Computed properties of Li2ScO2F (P-3m1)

Li2ScO2F was modelled from Li2AlO2F (P-3m1) by replacing Al by Sc.

How was it computed?
The geometry is from r2SCAN (VASP, 520 eV cutoff) under symmetry constraints. Single-point runs followed with the hybrid HSE06 (VASP). Values from PBEsol (VASP) follow a separate relaxation.

Computing times, on virtual CPUs of a shared AMD EPYC server
Method | k-points | One run
r2SCAN (VASP) | 11×11×4 | 3.1 min on 1 CPU
PBEsol (VASP) | 11×11×4 | 70 s on 1 CPU
TASK (VASP) | 11×11×4 | 5 min on 1 CPU
LAK (VASP) | 11×11×4 | 2.8 min on 2 CPUs
HSE06 (VASP) | 6×6×2 | 4.5 min on 6 CPUs
DSH (VASP) | 6×6×2 | 5.2 min on 6 CPUs
RPA@r2SCAN (VASP) | n/a | 21 min on 8 CPUs
HSE06+BSE (VASP) | 12×12×4 | 22 min on 16 CPUs
One run is the wall time to compute the 6-atom cell from scratch, at fixed geometry with those k-points, plus any analysis of its bands, orbitals and charges, which differs between methods. One run of DSH (VASP) leaves out the run for its permittivity. The time of a method with +BSE in its name includes its semilocal bands and screening, but not the run whose gap it borrows. The RPA's time for a cell covers about twenty starts of its program, on the primitive cell and several k-meshes, which count as one run.

Where are the atoms?
The crystal is trigonal (P-3m1). Its primitive cell in POSCAR format:
Li2ScO2F
1.0
3.0606 0 0
-1.5303 2.6506 0
0 0 7.1005
Li O F Sc
2 2 1 1
Direct
0.3333 0.6667 0.346
0.6667 0.3333 0.654
0.3333 0.6667 0.8392
0.6667 0.3333 0.1608
0 0 0.5
0 0 0

Li has 3 F at 2.08 and 3 O at 2.20 Å; Sc has 6 O at 2.10 Å.

What is known of its stability?
At 0 K, PBEsol finds no imaginary vibration at the zone centre. The RPA's numerical error is about 5 meV per atom in a crystal with a clear gap and 15 in one without, or at times three times that, so it doesn't resolve smaller differences. In RPA@r2SCAN (VASP), at the r2SCAN geometry, this crystal's formation energy from the elements is −3.185 eV/atom.

What does the calculation predict?
Property | r2SCAN | HSE06 | PBEsol
Band gap (eV) | 4.71 | 5.95 | 4.12
Formation energy (eV/atom) | −3.220 | n/a | −3.017
Volume per atom (Å³) | 9.60 | n/a | 9.56
Mean static permittivity | n/a | n/a | 18.8
Bulk modulus (GPa) | n/a | n/a | 98
Harmonic-mean electron mass (m_e) | 1.315 | n/a | 1.275

In r2SCAN the gap is indirect; the valence edge is mainly O p; the conduction edge is mainly Sc d. The hybrid DSH in the program VASP disagrees on the band gap, giving 7.89 eV. Excitons were added by the Bethe-Salpeter equation (HSE06+BSE, in VASP), on PBEsol bands moved rigidly to the gap of HSE06. In tests, such excitons' binding energies lay up to 35% above those of published calculations. The ions are held still. In a polar crystal their screening weakens the real binding, at times severalfold if it is well under 1 eV. The equation's k-mesh and limited bands can put its refractive index 5% off, or 10% near the absorption edge. HSE06's gap is often 1 to 3 eV too narrow in a wide-gap crystal, and about 1 eV in a thin film, which puts the excitons too low by as much, and an index up to 15% too high. In HSE06+BSE, the lowest direct exciton's binding energy is 1.22 eV, the lowest bright exciton's energy is 5.35 eV and the mean refractive index at 589 nm is 1.89. The binding energy counts from the smallest direct gap, and that exciton is bright.